Relaxed structures: HfTiZn2

In HfTiZn2, one Zn atom in 16 was replaced by In, Au or Hg. All runs used one cell of 32 atoms, in which the atoms and the lattice relaxed.

HfTiZn2 (Fm-3m), relaxed in r2SCAN:
{"group": "Fm-3m", "cell": {"a": 6.409}, "sites": [["Hf", "4a", 0, 0, 0], ["Ti", "4b", 0, 0, 0.5], ["Zn", "8c", 0.25, 0.25, 0.25]]}

HfTiZn2 (Fm-3m), relaxed in PBEsol:
{"group": "Fm-3m", "cell": {"a": 6.366}, "sites": [["Hf", "4a", 0, 0, 0], ["Ti", "4b", 0, 0, 0.5], ["Zn", "8c", 0.25, 0.25, 0.25]]}

HfTiZn2 (Fm-3m), relaxed in r2SCAN+SOC:
{"group": "Fm-3m", "cell": {"a": 6.404}, "sites": [["Hf", "4a", 0, 0, 0], ["Ti", "4b", 0, 0, 0.5], ["Zn", "8c", 0.25, 0.25, 0.25]]}

In substituting for Zn in HfTiZn2 (Fm-3m), 1 in 16, relaxed in r2SCAN:
{"group": "F-43m", "cell": {"a": 12.886}, "sites": [["Hf", "16e", 0.1243, 0.1243, 0.6243], ["Hf", "16e", 0.1291, 0.1291, 0.1291], ["In", "4a", 0, 0, 0], ["Ti", "16e", 0.1242, 0.1242, 0.3758], ["Ti", "16e", 0.128, 0.128, 0.872], ["Zn", "4b", 0, 0, 0.5], ["Zn", "4c", 0.25, 0.25, 0.25], ["Zn", "4d", 0.25, 0.25, 0.75], ["Zn", "24f", 0, 0, 0.2491], ["Zn", "24g", 0.0011, 0.25, 0.75]]}

In substituting for Zn in HfTiZn2 (Fm-3m), 1 in 16, relaxed in PBEsol:
{"group": "F-43m", "cell": {"a": 12.795}, "sites": [["Hf", "16e", 0.1242, 0.1242, 0.6242], ["Hf", "16e", 0.1291, 0.1291, 0.1291], ["In", "4a", 0, 0, 0], ["Ti", "16e", 0.1242, 0.1242, 0.3758], ["Ti", "16e", 0.1281, 0.1281, 0.8719], ["Zn", "4b", 0, 0, 0.5], ["Zn", "4c", 0.25, 0.25, 0.25], ["Zn", "4d", 0.25, 0.25, 0.75], ["Zn", "24f", 0, 0, 0.249], ["Zn", "24g", 0.0011, 0.25, 0.75]]}

Au substituting for Zn in HfTiZn2 (Fm-3m), 1 in 16, relaxed in r2SCAN:
{"group": "F-43m", "cell": {"a": 12.857}, "sites": [["Au", "4a", 0, 0, 0], ["Hf", "16e", 0.1246, 0.1246, 0.6246], ["Hf", "16e", 0.127, 0.127, 0.127], ["Ti", "16e", 0.1245, 0.1245, 0.3755], ["Ti", "16e", 0.1271, 0.1271, 0.8729], ["Zn", "4b", 0, 0, 0.5], ["Zn", "4c", 0.25, 0.25, 0.25], ["Zn", "4d", 0.25, 0.25, 0.75], ["Zn", "24f", 0, 0, 0.2498], ["Zn", "24g", 0.0003, 0.25, 0.75]]}

Au substituting for Zn in HfTiZn2 (Fm-3m), 1 in 16, relaxed in PBEsol:
{"group": "F-43m", "cell": {"a": 12.768}, "sites": [["Au", "4a", 0, 0, 0], ["Hf", "16e", 0.1245, 0.1245, 0.6245], ["Hf", "16e", 0.1272, 0.1272, 0.1272], ["Ti", "16e", 0.1245, 0.1245, 0.3755], ["Ti", "16e", 0.1271, 0.1271, 0.8729], ["Zn", "4b", 0, 0, 0.5], ["Zn", "4c", 0.25, 0.25, 0.25], ["Zn", "4d", 0.25, 0.25, 0.75], ["Zn", "24f", 0, 0, 0.2495], ["Zn", "24g", 0.0004, 0.25, 0.75]]}

Hg substituting for Zn in HfTiZn2 (Fm-3m), 1 in 16, relaxed in r2SCAN:
{"group": "F-43m", "cell": {"a": 12.878}, "sites": [["Hf", "16e", 0.1244, 0.1244, 0.6244], ["Hf", "16e", 0.1282, 0.1282, 0.1282], ["Hg", "4a", 0, 0, 0], ["Ti", "16e", 0.1244, 0.1244, 0.3756], ["Ti", "16e", 0.1276, 0.1276, 0.8724], ["Zn", "4b", 0, 0, 0.5], ["Zn", "4c", 0.25, 0.25, 0.25], ["Zn", "4d", 0.25, 0.25, 0.75], ["Zn", "24f", 0, 0, 0.2493], ["Zn", "24g", 0.0008, 0.25, 0.75]]}

Hg substituting for Zn in HfTiZn2 (Fm-3m), 1 in 16, relaxed in PBEsol:
{"group": "F-43m", "cell": {"a": 12.789}, "sites": [["Hf", "16e", 0.1243, 0.1243, 0.6243], ["Hf", "16e", 0.1283, 0.1283, 0.1283], ["Hg", "4a", 0, 0, 0], ["Ti", "16e", 0.1244, 0.1244, 0.3756], ["Ti", "16e", 0.1277, 0.1277, 0.8723], ["Zn", "4b", 0, 0, 0.5], ["Zn", "4c", 0.25, 0.25, 0.25], ["Zn", "4d", 0.25, 0.25, 0.75], ["Zn", "24f", 0, 0, 0.249], ["Zn", "24g", 0.0008, 0.25, 0.75]]}

Hg substituting for Zn in HfTiZn2 (Fm-3m), 1 in 16, relaxed in r2SCAN+SOC:
{"group": "F-43m", "cell": {"a": 12.866}, "sites": [["Hf", "16e", 0.1244, 0.1244, 0.6244], ["Hf", "16e", 0.1281, 0.1281, 0.1281], ["Hg", "4a", 0, 0, 0], ["Ti", "16e", 0.1243, 0.1243, 0.3757], ["Ti", "16e", 0.1276, 0.1276, 0.8724], ["Zn", "4b", 0, 0, 0.5], ["Zn", "4c", 0.25, 0.25, 0.25], ["Zn", "4d", 0.25, 0.25, 0.75], ["Zn", "24f", 0, 0, 0.2494], ["Zn", "24g", 0.0007, 0.25, 0.75]]}
